Relaxed structures: Ag2CuSbS4

In Ag2CuSbS4, every S atom was replaced by Se or Te. Each began in the structure of Ag2CuSbS4, and the atoms and the lattice relaxed within its symmetry.

Ag2CuSbSe4 (I-42m), relaxed in PBEsol:
{"group": "I-42m", "cell": {"a": 5.736, "c": 12.158}, "sites": [["Ag", "4d", 0, 0.5, 0.25], ["Cu", "2a", 0, 0, 0], ["Sb", "2b", 0, 0, 0.5], ["Se", "8i", 0.2327, 0.2327, 0.8806]]}

Ag2CuSbSe4 (I-42m), held on the lattice of Ag2CuSbS4, relaxed in r2SCAN:
{"group": "I-42m", "cell": {"a": 5.451, "c": 12.049}, "sites": [["Ag", "4d", 0, 0.5, 0.25], ["Cu", "2a", 0, 0, 0], ["Sb", "2b", 0, 0, 0.5], ["Se", "8i", 0.2349, 0.2349, 0.8824]]}

Ag2CuSbSe4 (I-42m), held on the lattice of Ag2CuSbS4, relaxed in PBEsol:
{"group": "I-42m", "cell": {"a": 5.43, "c": 11.753}, "sites": [["Ag", "4d", 0, 0.5, 0.25], ["Cu", "2a", 0, 0, 0], ["Sb", "2b", 0, 0, 0.5], ["Se", "8i", 0.2305, 0.2305, 0.8798]]}
